Relaxed structures: TiVAl2O6

In TiVAl2O6, one Ti atom in 4 was replaced by Ru or Hf. All runs used one cell of 40 atoms, in which the atoms and the lattice relaxed.

TiVAl2O6 (R-3), spin-polarized, relaxed in PBEsol (VASP):
{"group": "R-3", "cell": {"a": 4.958, "c": 14.127}, "sites": [["Al", "6c", 0, 0, 0.3106], ["O", "18f", 0.0079, 0.6983, 0.4069], ["Ti", "3b", 0, 0, 0.5], ["V", "3a", 0, 0, 0]]}

Ru substituting for Ti in TiVAl2O6 (R-3), 1 in 4, spin-polarized, relaxed in PBEsol (VASP):
{"group": "R-3", "cell": {"a": 9.913, "c": 14.127}, "sites": [["Al", "6c", 0, 0, 0.3131], ["Al", "18f", 0.0004, 0.4999, 0.6897], ["O", "18f", 0.0014, 0.1567, 0.5969], ["O", "18f", 0.0042, 0.6547, 0.5927], ["O", "18f", 0.0124, 0.1821, 0.9265], ["O", "18f", 0.0144, 0.8357, 0.7411], ["Ru", "3b", 0, 0, 0.5], ["Ti", "9d", 0, 0.5, 0.5], ["V", "3a", 0, 0, 0], ["V", "9e", 0, 0.5, 0]]}

Hf substituting for Ti in TiVAl2O6 (R-3), 1 in 4, spin-polarized, relaxed in PBEsol (VASP):
{"group": "R-3", "cell": {"a": 9.939, "c": 14.339}, "sites": [["Al", "6c", 0, 0, 0.3048], ["Al", "18f", 0.0027, 0.5003, 0.6869], ["Hf", "3b", 0, 0, 0.5], ["O", "18f", 0.0042, 0.655, 0.5934], ["O", "18f", 0.0084, 0.1582, 0.5962], ["O", "18f", 0.0122, 0.183, 0.9275], ["O", "18f", 0.0147, 0.836, 0.7415], ["Ti", "9d", 0, 0.5, 0.5], ["V", "3a", 0, 0, 0], ["V", "9e", 0, 0.5, 0]]}
